Relaxed structures: InAlAsSb

Films of InAlAsSb with (100) faces were cut to different thicknesses. Each has the bulk's composition, and bare surfaces. Indices refer to the conventional cell of the ordered crystal (Pmmn). The in-plane lattice was held at the bulk's, and all atoms relaxed.

The (100) surface of InAlAsSb (Pmmn), 7.5 Å film, relaxed in PBEsol:
12
Lattice="5.628 0 0 0 6.3499 0 0 0 17.997" pbc="T T F"
Sb 2.814 5.643 6.101
In 0 2.412 6.299
As 2.814 1.93 6.487
Al 0 5.271 6.846
Sb 0 0.76 8.998
Al 2.814 1.472 8.998
As 0 3.799 8.998
In 2.814 4.672 8.998
Al 0 5.271 11.151
As 2.814 1.93 11.51
In 0 2.412 11.698
Sb 2.814 5.643 11.896

The (100) surface of InAlAsSb (Pmmn), 12.5 Å film, relaxed in PBEsol:
20
Lattice="5.628 0 0 0 6.3499 0 0 0 22.994" pbc="T T F"
Sb 2.814 5.656 6.085
In 0 2.442 6.412
As 2.814 1.935 6.506
Al 0 5.261 6.798
In 2.814 4.367 8.785
Al 2.814 1.237 8.947
Sb 0 0.664 8.975
As 0 3.935 9.128
As 2.814 2.079 11.497
In 0 2.342 11.497
Al 0 5.461 11.497
Sb 2.814 5.739 11.497
As 0 3.935 13.866
Sb 0 0.664 14.019
Al 2.814 1.237 14.046
In 2.814 4.367 14.209
Al 0 5.261 16.196
As 2.814 1.935 16.488
In 0 2.442 16.582
Sb 2.814 5.656 16.909

The (100) surface of InAlAsSb (Pmmn), 17.5 Å film, relaxed in PBEsol:
28
Lattice="5.628 0 0 0 6.3499 0 0 0 27.991" pbc="T T F"
Sb 2.814 5.715 6.144
In 0 2.534 6.425
As 2.814 2.01 6.488
Al 0 5.312 6.855
Al 2.814 1.225 8.907
In 2.814 4.353 8.861
Sb 0 0.763 8.986
As 0 3.947 9.125
As 2.814 2.178 11.35
Al 0 5.429 11.359
In 0 2.369 11.641
Sb 2.814 5.654 11.615
Sb 0 0.465 13.995
Al 2.814 0.846 13.995
In 2.814 3.733 13.995
As 0 3.99 13.995
In 0 2.369 16.35
Sb 2.814 5.654 16.376
As 2.814 2.178 16.641
Al 0 5.429 16.632
As 0 3.947 18.866
Sb 0 0.763 19.005
Al 2.814 1.225 19.084
In 2.814 4.353 19.13
Al 0 5.312 21.136
As 2.814 2.01 21.503
In 0 2.534 21.566
Sb 2.814 5.715 21.847

The (100) surface of InAlAsSb (Pmmn), 22.5 Å film, relaxed in PBEsol:
36
Lattice="5.628 0 0 0 6.3499 0 0 0 32.988" pbc="T T F"
Sb 2.814 5.747 6.052
As 2.814 2.043 6.479
In 0 2.553 6.48
Al 0 5.297 6.763
Al 2.814 1.173 8.826
Sb 0 0.677 8.902
In 2.814 4.497 8.856
As 0 4.021 9.21
As 2.814 2.257 11.167
In 0 2.261 11.542
Al 0 5.46 11.453
Sb 2.814 5.921 11.676
As 0 4.089 13.745
In 2.814 3.626 13.799
Sb 0 0.635 14.121
Al 2.814 0.718 14.283
As 2.814 2.215 16.494
In 0 2.549 16.494
Sb 2.814 5.3 16.494
Al 0 5.402 16.494
Al 2.814 0.718 18.705
Sb 0 0.635 18.867
In 2.814 3.626 19.189
As 0 4.089 19.243
Sb 2.814 5.921 21.312
In 0 2.261 21.446
Al 0 5.46 21.535
As 2.814 2.257 21.821
As 0 4.021 23.778
Sb 0 0.677 24.086
In 2.814 4.497 24.132
Al 2.814 1.173 24.162
Al 0 5.297 26.225
As 2.814 2.043 26.509
In 0 2.553 26.508
Sb 2.814 5.747 26.936
